Relaxed structures: SnSi2O6

In SnSi2O6, one Sn atom in 4 was replaced by Al, Ga or Yb. All runs used one cell of 36 atoms, in which the atoms and the lattice relaxed.

Al substituting for Sn in SnSi2O6 (C2), 1 in 4, spin-polarized, relaxed in PBE (VASP):
36
Lattice="0.0486 -4.9725 -5.7438 0.0486 4.9725 -5.7438 9.3683 0 0.0424" pbc="T T T"
O 5.591 -0.837 -9.758
O 8.168 -1.219 -9.487
O 3.581 1.178 -9.442
Sn 0.073 -2.378 -8.616
Al 4.757 0.18 -8.594
O 1.346 -1.219 -7.702
O 5.933 1.178 -7.747
O 3.923 -0.837 -7.431
O 8.7 -3.506 -7.169
O 8.561 1.601 -7.239
Si 2.605 -1.339 -6.657
Si 7.207 -3.825 -6.596
Si 7.111 1.147 -6.64
Si 2.549 3.657 -6.635
O 2.759 -2.878 -6.098
O 7.325 -0.38 -6.086
O 2.583 2.102 -6.138
O 7.188 4.565 -6.099
O 2.141 4.592 -5.359
O 6.882 -2.871 -5.308
O 2.278 -0.408 -5.346
O 6.707 2.095 -5.348
Si 2.354 -3.825 -4.805
Si 6.917 -1.315 -4.81
Si 2.258 1.147 -4.85
Si 6.861 3.633 -4.788
O 5.438 -0.908 -4.258
O 0.765 1.467 -4.276
O 0.905 -3.371 -4.207
O 3.36 1.384 -3.664
O 8.031 -1.115 -3.627
Sn 0.024 -2.259 -2.872
Sn 4.708 0.23 -2.851
O 1.386 -1.115 -2.074
O 6.057 1.384 -2.037
O 3.979 -0.908 -1.443

Ga substituting for Sn in SnSi2O6 (C2), 1 in 4, spin-polarized, relaxed in PBE (VASP):
36
Lattice="0.0735 -4.9754 -5.7349 0.0735 4.9754 -5.7349 9.3253 0 0.0016" pbc="T T T"
O 5.484 -0.895 -9.917
O 8.079 -1.209 -9.402
O 3.485 1.27 -9.364
Sn 0.11 -2.36 -8.602
Ga 4.773 0.191 -8.602
O 1.467 -1.209 -7.801
O 6.061 1.27 -7.839
O 4.061 -0.895 -7.286
O 8.73 -3.485 -7.172
O 8.647 1.585 -7.212
Si 2.637 -1.342 -6.661
Si 7.17 1.15 -6.66
Si 7.234 -3.828 -6.616
Si 2.583 3.656 -6.629
O 2.719 -2.884 -6.097
O 7.312 -0.385 -6.113
O 2.604 2.103 -6.127
O 7.234 4.574 -6.094
O 2.238 -0.401 -5.374
O 6.753 2.091 -5.371
O 2.161 4.59 -5.355
O 6.869 -2.872 -5.341
Si 2.238 1.148 -4.852
Si 2.303 -3.826 -4.808
Si 6.889 -1.319 -4.839
Si 6.835 3.634 -4.808
O 0.825 -3.391 -4.256
O 5.406 -0.917 -4.299
O 0.743 1.49 -4.296
O 7.986 -1.119 -3.636
O 3.325 1.353 -3.646
Sn 0.037 -2.266 -2.867
Sn 4.699 0.205 -2.867
O 1.413 -1.119 -2.097
O 6.074 1.353 -2.087
O 3.993 -0.917 -1.434
